Computed properties of Pd3Ag4 (Immm)

The starting structure is a calculated one from the Alexandria database (agm005533527).

Our DFT code relaxed the cell in r2SCAN, with our DFT code's soft PAW datasets, plane waves to 500 eV, Gaussian smearing of 0.1 eV. That geometry also served for the hybrid HSE06 (our DFT code). A copy was also relaxed with PBEsol (our DFT code) and the machine-learned potential PET-MAD-S 1.6.

Computing times, on virtual CPUs of a shared AMD EPYC server
Method | k-points | One run
r2SCAN (our DFT code) | 13×13×13 | 2 min on 2 CPUs
r2SCAN (VASP) | 13×13×13 | not given
PBEsol (our DFT code) | 13×13×13 | 59 s on 2 CPUs
MS-PBEl (VASP) | 13×13×13 | not given
HSE06 (our DFT code) | 12×12×12 | 88 s on 16 CPUs
PET-MAD-S 1.6 | n/a | under 1 s on 1 CPU
One run is the wall time to compute the 7-atom cell from scratch, at fixed geometry with those k-points, plus any analysis of its bands, orbitals and charges, which differs between methods.

HSE06 tends to make a metal's bands too wide and its moments too large, so a GGA is often nearer to measurement. The density of states is a broadened average over interpolated bands, and can be 20% or more from the value at the Fermi level itself.

data_Pd3Ag4
_symmetry_space_group_name_H-M 'Immm'
_symmetry_Int_Tables_number 71
_cell_length_a 2.85
_cell_length_b 3.982
_cell_length_c 19.932
_cell_angle_alpha 90
_cell_angle_beta 90
_cell_angle_gamma 90
loop_
_atom_site_label
_atom_site_fract_x
_atom_site_fract_y
_atom_site_fract_z
Pd1 0 0 0
Pd2 0 0 0.1424
Ag1 0 0 0.2868
Ag2 0 0 0.429

Property | Method and value
Formation energy (eV/atom) | r2SCAN gives −0.075, PBEsol gives −0.044, PET-MAD-S 1.6 gives −0.037
Volume per atom (Å³) | r2SCAN gives 16.15, PBEsol gives 15.65, PET-MAD-S 1.6 gives 16.26
Bulk modulus (GPa) | PBEsol gives 152, PET-MAD-S 1.6 gives 115
Density of states at E_F (states/eV per atom) | r2SCAN gives 0.33, HSE06 gives 0.22, PBEsol gives 0.36
Shear modulus (GPa) | PBEsol gives 50, PET-MAD-S 1.6 gives 40
Debye temperature from elasticity (K) | PBEsol gives 280, PET-MAD-S 1.6 gives 252
Highest phonon at Γ (cm⁻¹) | PBEsol gives 199, PET-MAD-S 1.6 gives 186

It has no band gap in r2SCAN. It has none in HSE06 either.

A sample of this composition has been made, with a cell that fits Fm-3m (Reiter et al., 2024).

At 0 K, PBEsol finds no imaginary vibration at the zone centre.